Relaxed structures: CoNiSi4

In CoNiSi4, every Ni atom was replaced by Ru, Pd or Pt. Each began in the structure of CoNiSi4, and the atoms and the lattice relaxed within its symmetry.

CoPtSi4 (I41/amd), held on the lattice of CoNiSi4, relaxed in PBEsol (VASP):
{"group": "I4_1/amd", "origin": 2, "cell": {"a": 5.34, "c": 10.633}, "sites": [["Co", "4b", 0, 0.25, 0.375], ["Pt", "4a", 0, 0.25, 0.875], ["Si", "16f", 0.2258, 0, 0.5]]}
